Relaxed structures: Ca2AgZn4Ge3

One point defect at a time was put into Ca2AgZn4Ge3: Ca vacancy; Ge vacancy (4-fold site). The perfect cell has 30 atoms. Its lattice was held, and the atoms relaxed.

Ca2AgZn4Ge3 (P-4m2), relaxed in PBEsol:
{"group": "P-4m2", "cell": {"a": 4.147, "c": 10.831}, "sites": [["Ag", "1a", 0, 0, 0], ["Ca", "2g", 0, 0.5, 0.2539], ["Ge", "1b", 0.5, 0.5, 0], ["Ge", "2g", 0, 0.5, 0.6372], ["Zn", "1c", 0.5, 0.5, 0.5], ["Zn", "1d", 0, 0, 0.5], ["Zn", "2g", 0, 0.5, 0.8601]]}

A neutral Ca vacancy in Ca2AgZn4Ge3 (P-4m2), 30-atom cell, relaxed in PBEsol:
29
Lattice="-4.1473 4.1473 0 -4.1473 -8.2946 0 0 0 10.8307" pbc="T T T"
Ge -2.074 -2.074 0.041
Ag -4.147 0 0.049
Zn -2.113 -4.206 1.535
Zn -6.221 -4.147 1.549
Zn -2.034 0.059 1.535
Ca -4.161 -2.072 2.786
Ca -4.133 2.072 2.786
Ge -2.099 -4.167 3.938
Ge -6.221 -4.147 3.946
Ge -2.049 0.019 3.938
Zn -4.138 -8.259 5.399
Zn -6.177 -6.212 5.392
Zn -4.157 -4.183 5.399
Zn -6.265 -2.083 5.392
Zn -2.074 -2.074 5.394
Zn -4.147 0 5.392
Ge -4.147 -6.221 6.939
Ge -4.152 -2.081 6.884
Ge -4.143 2.081 6.884
Ca -6.221 -4.147 8.079
Ca -2.075 -4.148 8.054
Ca -2.072 0.001 8.054
Zn -4.135 -2.01 9.294
Zn -4.159 2.01 9.294
Zn -4.147 -6.221 9.358
Ag -4.156 -4.106 10.791
Ge -6.188 -2.085 10.825
Ge -2.107 2.085 10.825
Ag -4.139 4.106 10.791

A neutral Ge vacancy (4-fold site) in Ca2AgZn4Ge3 (P-4m2), 30-atom cell, relaxed in PBEsol (doubtful: the cell's symmetry or starting geometry may have kept it from a lower structure):
{"group": "C222", "cell": {"a": 5.865, "b": 17.595, "c": 10.831}, "sites": [["Ag", "2a", 0, 0, 0], ["Ag", "4g", 0, 0.3256, 0], ["Ca", "4k", 0.25, 0.25, 0.2538], ["Ca", "8l", 0.2273, 0.0873, 0.7402], ["Ge", "4g", 0, 0.1607, 0], ["Ge", "4k", 0.25, 0.25, 0.6291], ["Ge", "8l", 0.2425, 0.4191, 0.3502], ["Zn", "2c", 0, 0.5, 0.5], ["Zn", "2d", 0, 0, 0.5], ["Zn", "4h", 0, 0.1615, 0.5], ["Zn", "4h", 0, 0.339, 0.5], ["Zn", "4k", 0.25, 0.25, 0.8539], ["Zn", "8l", 0.1588, 0.4412, 0.1116]]}
